Relaxed structures: LiNbFeSn

In LiNbFeSn, one Fe atom in 8 was replaced by Co, Ru or Os. All runs used one cell of 32 atoms, in which the atoms and the lattice relaxed.

Co substituting for Fe in LiNbFeSn (F-43m), 1 in 8, spin-polarized, relaxed in r2SCAN (doubtful):
{"group": "F-43m", "cell": {"a": 12.284}, "sites": [["Co", "4d", 0.25, 0.25, 0.75], ["Fe", "4c", 0.25, 0.25, 0.25], ["Fe", "24f", 0, 0, 0.2509], ["Li", "4a", 0, 0, 0], ["Li", "4b", 0, 0, 0.5], ["Li", "24g", 0.0001, 0.25, 0.75], ["Nb", "16e", 0.1243, 0.1243, 0.6243], ["Nb", "16e", 0.1249, 0.1249, 0.1249], ["Sn", "16e", 0.1249, 0.1249, 0.8751], ["Sn", "16e", 0.1252, 0.1252, 0.3748]]}

Co substituting for Fe in LiNbFeSn (F-43m), 1 in 8, spin-polarized, relaxed in PBEsol (doubtful):
{"group": "F-43m", "cell": {"a": 12.175}, "sites": [["Co", "4d", 0.25, 0.25, 0.75], ["Fe", "4c", 0.25, 0.25, 0.25], ["Fe", "24f", 0, 0, 0.2507], ["Li", "4a", 0, 0, 0], ["Li", "4b", 0, 0, 0.5], ["Li", "24g", 0.0008, 0.25, 0.25], ["Nb", "16e", 0.1244, 0.1244, 0.6244], ["Nb", "16e", 0.125, 0.125, 0.125], ["Sn", "16e", 0.1251, 0.1251, 0.8749], ["Sn", "16e", 0.1253, 0.1253, 0.3747]]}

Co substituting for Fe in LiNbFeSn (F-43m), 1 in 8, spin-polarized, relaxed in r2SCAN+rVV10 (doubtful):
{"group": "F-43m", "cell": {"a": 12.239}, "sites": [["Co", "4d", 0.25, 0.25, 0.75], ["Fe", "4c", 0.25, 0.25, 0.25], ["Fe", "24f", 0, 0, 0.2509], ["Li", "4a", 0, 0, 0], ["Li", "4b", 0, 0, 0.5], ["Li", "24g", 0, 0.25, 0.25], ["Nb", "16e", 0.1243, 0.1243, 0.6243], ["Nb", "16e", 0.1249, 0.1249, 0.1249], ["Sn", "16e", 0.1249, 0.1249, 0.8751], ["Sn", "16e", 0.1252, 0.1252, 0.3748]]}

Ru substituting for Fe in LiNbFeSn (F-43m), 1 in 8, relaxed in r2SCAN:
{"group": "F-43m", "cell": {"a": 12.289}, "sites": [["Fe", "4c", 0.25, 0.25, 0.25], ["Fe", "24f", 0, 0, 0.251], ["Li", "4a", 0, 0, 0], ["Li", "4b", 0, 0, 0.5], ["Li", "24g", 0.0028, 0.25, 0.75], ["Nb", "16e", 0.1227, 0.1227, 0.6227], ["Nb", "16e", 0.1257, 0.1257, 0.1257], ["Ru", "4d", 0.25, 0.25, 0.75], ["Sn", "16e", 0.1226, 0.1226, 0.8774], ["Sn", "16e", 0.1255, 0.1255, 0.3745]]}

Ru substituting for Fe in LiNbFeSn (F-43m), 1 in 8, relaxed in PBEsol:
{"group": "F-43m", "cell": {"a": 12.218}, "sites": [["Fe", "4c", 0.25, 0.25, 0.25], ["Fe", "24f", 0, 0, 0.251], ["Li", "4a", 0, 0, 0], ["Li", "4b", 0, 0, 0.5], ["Li", "24g", 0.0029, 0.25, 0.75], ["Nb", "16e", 0.1227, 0.1227, 0.6227], ["Nb", "16e", 0.1257, 0.1257, 0.1257], ["Ru", "4d", 0.25, 0.25, 0.75], ["Sn", "16e", 0.1225, 0.1225, 0.8775], ["Sn", "16e", 0.1255, 0.1255, 0.3745]]}

Ru substituting for Fe in LiNbFeSn (F-43m), 1 in 8, relaxed in r2SCAN+rVV10:
{"group": "F-43m", "cell": {"a": 12.254}, "sites": [["Fe", "4c", 0.25, 0.25, 0.25], ["Fe", "24f", 0, 0, 0.251], ["Li", "4a", 0, 0, 0], ["Li", "4b", 0, 0, 0.5], ["Li", "24g", 0.0028, 0.25, 0.75], ["Nb", "16e", 0.1227, 0.1227, 0.6227], ["Nb", "16e", 0.1257, 0.1257, 0.1257], ["Ru", "4d", 0.25, 0.25, 0.75], ["Sn", "16e", 0.1226, 0.1226, 0.8774], ["Sn", "16e", 0.1255, 0.1255, 0.3745]]}

Os substituting for Fe in LiNbFeSn (F-43m), 1 in 8, relaxed in r2SCAN:
{"group": "F-43m", "cell": {"a": 12.297}, "sites": [["Fe", "4c", 0.25, 0.25, 0.25], ["Fe", "24f", 0, 0, 0.2508], ["Li", "4a", 0, 0, 0], ["Li", "4b", 0, 0, 0.5], ["Li", "24g", 0.0033, 0.25, 0.75], ["Nb", "16e", 0.1227, 0.1227, 0.6227], ["Nb", "16e", 0.1259, 0.1259, 0.1259], ["Os", "4d", 0.25, 0.25, 0.75], ["Sn", "16e", 0.1218, 0.1218, 0.8782], ["Sn", "16e", 0.1255, 0.1255, 0.3745]]}

Os substituting for Fe in LiNbFeSn (F-43m), 1 in 8, relaxed in PBEsol:
{"group": "F-43m", "cell": {"a": 12.227}, "sites": [["Fe", "4c", 0.25, 0.25, 0.25], ["Fe", "24f", 0, 0, 0.2508], ["Li", "4a", 0, 0, 0], ["Li", "4b", 0, 0, 0.5], ["Li", "24g", 0.0034, 0.25, 0.75], ["Nb", "16e", 0.1227, 0.1227, 0.6227], ["Nb", "16e", 0.1259, 0.1259, 0.1259], ["Os", "4d", 0.25, 0.25, 0.75], ["Sn", "16e", 0.1217, 0.1217, 0.8783], ["Sn", "16e", 0.1255, 0.1255, 0.3745]]}

Os substituting for Fe in LiNbFeSn (F-43m), 1 in 8, relaxed in r2SCAN+rVV10:
{"group": "F-43m", "cell": {"a": 12.262}, "sites": [["Fe", "4c", 0.25, 0.25, 0.25], ["Fe", "24f", 0, 0, 0.2508], ["Li", "4a", 0, 0, 0], ["Li", "4b", 0, 0, 0.5], ["Li", "24g", 0.0034, 0.25, 0.75], ["Nb", "16e", 0.1227, 0.1227, 0.6227], ["Nb", "16e", 0.1259, 0.1259, 0.1259], ["Os", "4d", 0.25, 0.25, 0.75], ["Sn", "16e", 0.1218, 0.1218, 0.8782], ["Sn", "16e", 0.1255, 0.1255, 0.3745]]}
